Relaxed structures: Nb17FeS18

A second Fe atom was put on Nb sites at different distances from the first, in Fe-doped NbS. All runs used one cell of 36 atoms, in which the atoms and the lattice relaxed.

Nb17FeS18 (R3m), relaxed in r2SCAN:
{"group": "R3m", "cell": {"a": 9.871, "c": 19.934}, "sites": [["Fe", "3a", 0, 0, 0.3658], ["Nb", "3a", 0, 0, 0.0002], ["Nb", "3a", 0, 0, 0.1649], ["Nb", "3a", 0, 0, 0.5007], ["Nb", "3a", 0, 0, 0.6677], ["Nb", "3a", 0, 0, 0.8337], ["Nb", "18c", 0.001, 0.3357, 0.1646], ["Nb", "18c", 0.0015, 0.3313, 0.6648], ["S", "9b", 0.1079, 0.554, 0.7482], ["S", "9b", 0.1092, 0.2184, 0.2475], ["S", "9b", 0.1097, 0.5548, 0.5831], ["S", "9b", 0.1098, 0.2196, 0.4146], ["S", "9b", 0.11, 0.22, 0.582], ["S", "9b", 0.1106, 0.2212, 0.7501]]}

Nb17FeS18 (R3m), relaxed in PBEsol:
{"group": "R3m", "cell": {"a": 9.757, "c": 19.769}, "sites": [["Fe", "3a", 0, 0, 0.6967], ["Nb", "3a", 0, 0, 0.0008], ["Nb", "3a", 0, 0, 0.1668], ["Nb", "3a", 0, 0, 0.3333], ["Nb", "3a", 0, 0, 0.4977], ["Nb", "3a", 0, 0, 0.8339], ["Nb", "18c", 0.0006, 0.3312, 0.9981], ["Nb", "18c", 0.0007, 0.3321, 0.8313], ["S", "9b", 0.1078, 0.5539, 0.0814], ["S", "9b", 0.108, 0.216, 0.5814], ["S", "9b", 0.1096, 0.2192, 0.7481], ["S", "9b", 0.1097, 0.5548, 0.9162], ["S", "9b", 0.1101, 0.2203, 0.9154], ["S", "9b", 0.1108, 0.2216, 0.0832]]}

Nb17FeS18 (R3m), relaxed in r2SCAN+rVV10:
{"group": "R3m", "cell": {"a": 9.84, "c": 19.904}, "sites": [["Fe", "3a", 0, 0, 0.3651], ["Nb", "3a", 0, 0, 0.0002], ["Nb", "3a", 0, 0, 0.1648], ["Nb", "3a", 0, 0, 0.5007], ["Nb", "3a", 0, 0, 0.6676], ["Nb", "3a", 0, 0, 0.8337], ["Nb", "18c", 0.0011, 0.3356, 0.1646], ["Nb", "18c", 0.0013, 0.3314, 0.6648], ["S", "9b", 0.108, 0.554, 0.7482], ["S", "9b", 0.1089, 0.2177, 0.2478], ["S", "9b", 0.1097, 0.5549, 0.583], ["S", "9b", 0.1097, 0.2195, 0.4146], ["S", "9b", 0.11, 0.2201, 0.582], ["S", "9b", 0.1107, 0.2213, 0.75]]}

Nb8FeS9 (R3m), close pair, spin-polarized, relaxed in r2SCAN:
{"group": "R3m", "cell": {"a": 9.892, "c": 19.804}, "sites": [["Fe", "3a", 0, 0, 0.3333], ["Fe", "3a", 0, 0, 0.4968], ["Nb", "3a", 0, 0, 0.0009], ["Nb", "3a", 0, 0, 0.1662], ["Nb", "3a", 0, 0, 0.6656], ["Nb", "3a", 0, 0, 0.8335], ["Nb", "18c", 0.0004, 0.3358, 0.4996], ["Nb", "18c", 0.0013, 0.3383, 0.3331], ["S", "9b", 0.109, 0.218, 0.4156], ["S", "9b", 0.1092, 0.2185, 0.5815], ["S", "9b", 0.1093, 0.5547, 0.7499], ["S", "9b", 0.1101, 0.2201, 0.25], ["S", "9b", 0.1103, 0.2206, 0.7502], ["S", "9b", 0.111, 0.5555, 0.584]]}

Nb8FeS9 (R3m), close pair, spin-polarized, relaxed in PBEsol:
{"group": "R3m", "cell": {"a": 9.738, "c": 19.703}, "sites": [["Fe", "3a", 0, 0, 0.6963], ["Fe", "3a", 0, 0, 0.8339], ["Nb", "3a", 0, 0, 0.1662], ["Nb", "3a", 0, 0, 0.3336], ["Nb", "3a", 0, 0, 0.4977], ["Nb", "3a", 0, 0, 0.999], ["Nb", "18c", 0.0001, 0.3332, 0.8317], ["Nb", "18c", 0.0013, 0.33, 0.9982], ["S", "9b", 0.1067, 0.5533, 0.0815], ["S", "9b", 0.1078, 0.2155, 0.9138], ["S", "9b", 0.1078, 0.2156, 0.5817], ["S", "9b", 0.1082, 0.2164, 0.7488], ["S", "9b", 0.1105, 0.221, 0.083], ["S", "9b", 0.1106, 0.5553, 0.9166]]}

Nb8FeS9 (R3m), close pair, spin-polarized, relaxed in r2SCAN+rVV10:
{"group": "R3m", "cell": {"a": 9.861, "c": 19.776}, "sites": [["Fe", "3a", 0, 0, 0.6668], ["Fe", "3a", 0, 0, 0.8306], ["Nb", "3a", 0, 0, 0.1667], ["Nb", "3a", 0, 0, 0.3342], ["Nb", "3a", 0, 0, 0.4994], ["Nb", "3a", 0, 0, 0.999], ["Nb", "18c", 0.0003, 0.3355, 0.8328], ["Nb", "18c", 0.0014, 0.3383, 0.6662], ["S", "9b", 0.1089, 0.2177, 0.7487], ["S", "9b", 0.1091, 0.2181, 0.9146], ["S", "9b", 0.1092, 0.5546, 0.0831], ["S", "9b", 0.1099, 0.2198, 0.5833], ["S", "9b", 0.1104, 0.2208, 0.0834], ["S", "9b", 0.1111, 0.5555, 0.9172]]}

Nb8FeS9 (P1), middle pair, relaxed in r2SCAN:
36
Lattice="-4.9656 2.8077 6.6519 4.8866 2.8155 6.5897 0.0463 5.7213 -6.6628" pbc="T T T"
Nb 0.027 5.697 -3.341
S 0.025 1.878 -1.657
S -1.646 4.747 -1.671
S 1.684 4.742 -1.682
S 0.011 7.636 -1.731
S 3.319 7.572 -1.721
S -3.158 7.646 -1.621
Nb 0.028 5.675 -0.076
Nb 1.706 8.512 -0.068
Nb -1.631 2.838 0.013
Nb 1.632 2.853 -0.026
Nb 3.303 5.701 -0.026
Fe -1.841 8.43 0.564
S -0.069 7.621 1.531
S -0.007 1.869 1.647
S 1.647 4.737 1.62
S -1.645 4.755 1.616
S 3.274 7.565 1.627
S -3.33 7.533 1.699
Nb 0.003 5.717 3.222
Nb 1.611 8.555 3.239
Nb -1.674 2.842 3.317
Nb 1.645 2.815 3.289
Nb -3.313 5.648 3.317
Nb 3.29 5.655 3.287
Nb -1.678 8.512 3.311
S 1.601 4.728 4.928
S -0.017 7.587 4.878
S -1.59 4.76 4.951
Fe 0.107 5.811 5.973
Nb 1.579 8.501 6.573
Nb -0.039 11.31 6.575
S 1.527 4.711 8.232
S -0.058 7.443 8.244
S -1.711 4.645 8.28
Nb -0.061 5.601 9.905

Nb8FeS9 (P1), middle pair, relaxed in PBEsol:
36
Lattice="-4.9105 2.75 6.5837 4.8217 2.7702 6.5089 0.0619 5.6721 -6.6114" pbc="T T T"
Nb 0.027 5.64 -3.315
S -1.624 4.69 -1.676
S 1.665 4.682 -1.681
S 3.292 7.494 -1.724
S 0.022 7.56 -1.724
S 0.026 1.853 -1.645
S -3.052 7.59 -1.567
Nb 0.022 5.617 -0.088
Nb 1.685 8.423 -0.093
Nb -1.614 2.806 0.006
Fe -1.89 8.283 0.447
S -0.078 7.542 1.486
S -0.006 1.842 1.626
S -1.619 4.696 1.594
S 1.633 4.676 1.583
S 3.239 7.466 1.576
S -3.302 7.412 1.69
Nb 1.63 2.779 3.246
Nb 0.006 5.649 3.174
Nb 3.258 5.572 3.224
Nb -1.662 8.401 3.246
Nb 1.607 8.461 3.175
Nb -1.648 2.809 3.276
Nb -3.274 5.541 3.278
S -0.001 7.51 4.785
S -1.54 4.704 4.912
S 1.57 4.678 4.869
Fe 0.124 5.811 5.987
Nb -3.285 5.557 6.549
Nb -1.631 8.37 6.524
Nb 1.56 8.385 6.483
Nb -0.022 11.153 6.485
S 1.505 4.641 8.131
S -0.052 7.262 8.087
S -1.692 4.543 8.176
Nb -0.06 5.498 9.799

Nb8FeS9 (P1), middle pair, relaxed in r2SCAN+rVV10:
36
Lattice="-4.9495 2.7946 6.6381 4.8698 2.8043 6.5745 0.0482 5.7055 -6.652" pbc="T T T"
Nb 0.026 5.681 -3.335
S 0.026 1.872 -1.656
S -1.64 4.731 -1.671
S 1.677 4.725 -1.682
S 3.309 7.55 -1.721
S 0.012 7.615 -1.726
S -3.135 7.628 -1.609
Nb 0.026 5.659 -0.077
Nb 1.699 8.487 -0.071
Nb -1.625 2.829 0.011
Nb 1.629 2.841 -0.027
Fe -1.846 8.392 0.535
S -0.071 7.598 1.524
S -0.006 1.862 1.643
S -1.637 4.739 1.613
S 1.642 4.721 1.614
S 3.264 7.539 1.618
S -3.321 7.504 1.695
Nb 0.003 5.698 3.215
Nb 1.608 8.529 3.228
Nb -1.667 2.833 3.309
Nb 1.641 2.805 3.279
Nb -3.302 5.622 3.308
Nb 3.28 5.633 3.275
Nb -1.673 8.482 3.299
S -1.581 4.742 4.946
S 1.594 4.714 4.918
S -0.014 7.565 4.862
Fe 0.112 5.804 5.98
Nb -1.655 8.474 6.606
Nb 1.575 8.47 6.557
Nb -0.035 11.27 6.557
S 1.521 4.695 8.211
S -0.057 7.401 8.211
S -1.703 4.622 8.256
Nb -0.059 5.576 9.884

Nb8FeS9 (R3m), far pair, spin-polarized, relaxed in PBEsol:
{"group": "R3m", "cell": {"a": 9.748, "c": 19.682}, "sites": [["Fe", "3a", 0, 0, 0.4983], ["Fe", "3a", 0, 0, 0.6929], ["Nb", "3a", 0, 0, 0.0012], ["Nb", "3a", 0, 0, 0.1673], ["Nb", "3a", 0, 0, 0.3328], ["Nb", "3a", 0, 0, 0.8337], ["Nb", "18c", 0.0019, 0.3351, 0.6648], ["Nb", "18c", 0.0026, 0.339, 0.4983], ["S", "9b", 0.1065, 0.213, 0.5806], ["S", "9b", 0.1085, 0.5542, 0.9158], ["S", "9b", 0.1087, 0.2174, 0.7473], ["S", "9b", 0.1095, 0.219, 0.9163], ["S", "9b", 0.1103, 0.5552, 0.7502], ["S", "9b", 0.1104, 0.2208, 0.4156]]}

Nb8FeS9 (R3m), far pair, spin-polarized, relaxed in r2SCAN+rVV10:
{"group": "R3m", "cell": {"a": 9.861, "c": 19.777}, "sites": [["Fe", "3a", 0, 0, 0.5003], ["Fe", "3a", 0, 0, 0.664], ["Nb", "3a", 0, 0, 0.1675], ["Nb", "3a", 0, 0, 0.3327], ["Nb", "3a", 0, 0, 0.8324], ["Nb", "3a", 0, 0, 0], ["Nb", "18c", 0.0003, 0.3356, 0.6662], ["Nb", "18c", 0.0014, 0.3382, 0.4995], ["S", "9b", 0.1089, 0.2178, 0.5821], ["S", "9b", 0.1091, 0.2181, 0.748], ["S", "9b", 0.1091, 0.5546, 0.9164], ["S", "9b", 0.1098, 0.2197, 0.4167], ["S", "9b", 0.1104, 0.2208, 0.9168], ["S", "9b", 0.1111, 0.2222, 0.0838]]}
